Relaxed structures: Nb4VRu

Films of Nb4VRu were cut with (110) or (101) faces. Each has the bulk's composition, and bare surfaces. The in-plane lattice was held at the bulk's, and all atoms relaxed.

The (110) surface of Nb4VRu (P4/mmm), 11.2 Å film, relaxed in r2SCAN:
30
Lattice="9.6573 0 0 0 4.5241 0 0 0 21.978" pbc="T T F"
Nb 1.536 0 6.477
Nb 8.121 0 6.477
Nb 3.275 2.262 6.5
Nb 6.382 2.262 6.5
V 0 2.262 6.638
Ru 4.829 0 6.703
V 0 0 8.71
Nb 3.254 0 8.721
Nb 6.404 0 8.721
Nb 1.562 2.262 8.723
Ru 4.829 2.262 8.746
Nb 8.095 2.262 8.723
Nb 1.51 0 10.989
Ru 4.829 0 10.989
Nb 8.147 0 10.989
V 0 2.262 10.989
Nb 3.247 2.262 10.989
Nb 6.41 2.262 10.989
Ru 4.829 2.262 13.232
V 0 0 13.269
Nb 3.254 0 13.257
Nb 6.404 0 13.257
Nb 1.562 2.262 13.255
Nb 8.095 2.262 13.255
Ru 4.829 0 15.275
V 0 2.262 15.34
Nb 1.536 0 15.501
Nb 8.121 0 15.501
Nb 3.275 2.262 15.478
Nb 6.382 2.262 15.478

The (110) surface of Nb4VRu (P4/mmm), 11.2 Å film, relaxed in PBEsol:
30
Lattice="9.5784 0 0 0 4.4872 0 0 0 21.978" pbc="T T F"
Nb 1.528 0 6.519
Nb 8.05 0 6.519
Nb 3.244 2.244 6.531
Nb 6.335 2.244 6.531
Ru 4.789 0 6.726
V 0 2.244 6.675
V 0 0 8.733
Nb 3.22 0 8.739
Nb 6.358 0 8.739
Nb 1.55 2.244 8.741
Nb 8.029 2.244 8.741
Ru 4.789 2.244 8.759
Nb 1.507 0 10.989
Ru 4.789 0 10.989
Nb 8.071 0 10.989
V 0 2.244 10.989
Nb 3.219 2.244 10.989
Nb 6.36 2.244 10.989
V 0 0 13.245
Nb 3.22 0 13.239
Nb 6.358 0 13.239
Nb 1.55 2.244 13.237
Ru 4.789 2.244 13.219
Nb 8.029 2.244 13.237
Ru 4.789 0 15.252
V 0 2.244 15.303
Nb 3.244 2.244 15.447
Nb 6.335 2.244 15.447
Nb 1.528 0 15.459
Nb 8.05 0 15.459

The (110) surface of Nb4VRu (P4/mmm), 11.2 Å film, relaxed in r2SCAN+SOC:
30
Lattice="9.6629 0 0 0 4.5237 0 0 0 21.978" pbc="T T F"
Nb 1.537 0 6.479
Nb 8.126 0 6.479
Nb 3.277 2.262 6.499
Nb 6.386 2.262 6.499
V 0 2.262 6.637
Ru 4.831 0 6.706
V 0 0 8.71
Nb 3.254 0 8.722
Nb 6.408 0 8.722
Nb 1.563 2.262 8.723
Ru 4.831 2.262 8.744
Nb 8.1 2.262 8.723
Nb 1.512 0 10.989
Ru 4.831 0 10.989
Nb 8.151 0 10.989
V 0 2.262 10.989
Nb 3.25 2.262 10.989
Nb 6.413 2.262 10.989
Ru 4.831 2.262 13.234
V 0 0 13.268
Nb 3.254 0 13.256
Nb 6.408 0 13.256
Nb 1.563 2.262 13.255
Nb 8.1 2.262 13.255
Ru 4.831 0 15.272
V 0 2.262 15.341
Nb 1.537 0 15.499
Nb 8.126 0 15.499
Nb 3.277 2.262 15.479
Nb 6.386 2.262 15.479

The (101) surface of Nb4VRu (P4/mmm), 9.0 Å film, relaxed in r2SCAN:
18
Lattice="10.1734 0 0 0 3.199 0 0 0 21.0734" pbc="T T F"
Nb 0.918 1.599 6.62
Nb 5.924 0 6.654
V 9.32 0 7.581
Ru 4.202 1.599 7.578
Nb 2.086 0 8.47
Nb 7.241 1.599 8.468
Nb 5.059 0 9.522
Nb 10.159 1.599 9.516
V 8.158 0 10.537
Ru 3.071 1.599 10.537
Nb 1.083 0 11.552
Nb 6.157 1.599 11.557
Nb 4.056 0 12.603
Nb 9.074 1.599 12.605
V 6.996 0 13.492
Ru 1.941 1.599 13.496
Nb 0.218 0 14.42
Nb 5.225 1.599 14.454

The (101) surface of Nb4VRu (P4/mmm), 9.0 Å film, relaxed in PBEsol:
18
Lattice="10.0903 0 0 0 3.1729 0 0 0 21.0734" pbc="T T F"
Nb 0.917 1.586 6.646
Nb 5.904 0 6.684
V 9.241 0 7.605
Ru 4.162 1.586 7.595
Nb 2.072 0 8.485
Nb 7.179 1.586 8.491
Nb 5.022 0 9.531
Nb 10.08 1.586 9.521
V 8.091 0 10.537
Ru 3.046 1.586 10.537
Nb 1.07 0 11.543
Nb 6.103 1.586 11.553
Nb 4.02 0 12.588
Nb 9.003 1.586 12.583
V 6.942 0 13.468
Ru 1.93 1.586 13.478
Nb 0.188 0 14.389
Nb 5.175 1.586 14.427

The (101) surface of Nb4VRu (P4/mmm), 9.0 Å film, relaxed in r2SCAN+SOC:
18
Lattice="10.1786 0 0 0 3.1988 0 0 0 21.0734" pbc="T T F"
Nb 0.916 1.599 6.62
Nb 5.928 0 6.653
V 9.323 0 7.581
Ru 4.203 1.599 7.577
Nb 2.087 0 8.47
Nb 7.244 1.599 8.468
Nb 5.061 0 9.522
Nb 10.164 1.599 9.516
V 8.162 0 10.537
Ru 3.073 1.599 10.537
Nb 1.084 0 11.552
Nb 6.161 1.599 11.557
Nb 4.059 0 12.604
Nb 9.08 1.599 12.605
V 7.001 0 13.492
Ru 1.942 1.599 13.496
Nb 0.217 0 14.421
Nb 5.229 1.599 14.454
